Computed properties of Ga2AlAsSb2 (C222)

The starting structure is that of GaSb (F-43m), with 1/3 of the Ga replaced by Al and 1/3 of the Sb replaced by As in one ordered arrangement.

The geometry is from r2SCAN (our DFT code, 500 eV cutoff) under symmetry constraints. Values from PBEsol (our DFT code) and the machine-learned potential PET-OMat-S follow a separate relaxation.

Computing times, on virtual CPUs of a shared AMD EPYC server
Method | k-points | One run
r2SCAN (our DFT code) | 4×4×4 | 81 s on 1 CPU
r2SCAN (VASP) | 4×4×4 | not given
PBEsol (our DFT code) | 4×4×4 | 50 s on 1 CPU
SCAN+rVV10 (VASP) | 4×4×4 | not given
SCAN (VASP) | 4×4×4 | not given
HSE06 (our DFT code) | 2×2×2 | 50 s on 1 CPU
PET-OMat-S | n/a | under 1 s on 1 CPU
One run is the wall time to compute the 12-atom cell from scratch, at fixed geometry with those k-points, plus any analysis of its bands, orbitals and charges, which differs between methods. Semilocal runs correct the energies, forces and stresses of HSE06 (our DFT code) for a coarse k-mesh, and a single run's time leaves them out.

The hardness isn't simulated, but is estimated as 0.151 times the shear modulus, by Teter's empirical rule. In tests on known covalent crystals, that was typically within 20% of the measured hardness, and at times 50% off. It leaves out the hardening of real samples by alloying, dopants and other defects.

The crystal is orthorhombic, C222 (No. 21), with a = 5.993 Å, b = 17.918 Å, c = 5.997 Å. Its sites are Al 4k (1/4, 3/4, 0.224); Ga 8l (0.240, 0.0871, 0.245); As 4g (0, 0.1676, 0); Sb 4h (0, 0.3300, 1/2), 2b (0, 1/2, 0), 2d (0, 0, 1/2). Al has 2 As at 2.50 and 2 Sb at 2.65 Å; Ga has 1 As at 2.51 and 3 Sb at 2.62 to 2.65 Å.

Method | Formation energy (eV/atom) | Bulk modulus (GPa) | Vickers hardness estimate (GPa) | Shear modulus (GPa)
r2SCAN | −0.314 | n/a | n/a | n/a
PBEsol | −0.181 | 58 | 5.0 | 33
PET-OMat-S | −0.209 | 50 | 4.7 | 31

At 0 K, PBEsol finds no imaginary vibration at the zone centre.